Relaxed structures: PtPd3Ni4

In PtPd3Ni4, every Ni atom was replaced by Fe or Co. Each began in the structure of PtPd3Ni4, and the atoms and the lattice relaxed within its symmetry.

PtPd3Ni4 (I4/mmm), spin-polarized, relaxed in rMS-RPBEl (VASP):
{"group": "I4/mmm", "cell": {"a": 3.813, "c": 14.176}, "sites": [["Ni", "8g", 0, 0.5, 0.1245], ["Pd", "2a", 0, 0, 0], ["Pd", "4e", 0, 0, 0.2493], ["Pt", "2b", 0, 0, 0.5]]}

PtPd3Co4 (I4/mmm), spin-polarized, relaxed in PBEsol (VASP) (doubtful):
{"group": "I4/mmm", "cell": {"a": 3.725, "c": 14.674}, "sites": [["Co", "8g", 0, 0.5, 0.125], ["Pd", "2a", 0, 0, 0], ["Pd", "4e", 0, 0, 0.2496], ["Pt", "2b", 0, 0, 0.5]]}
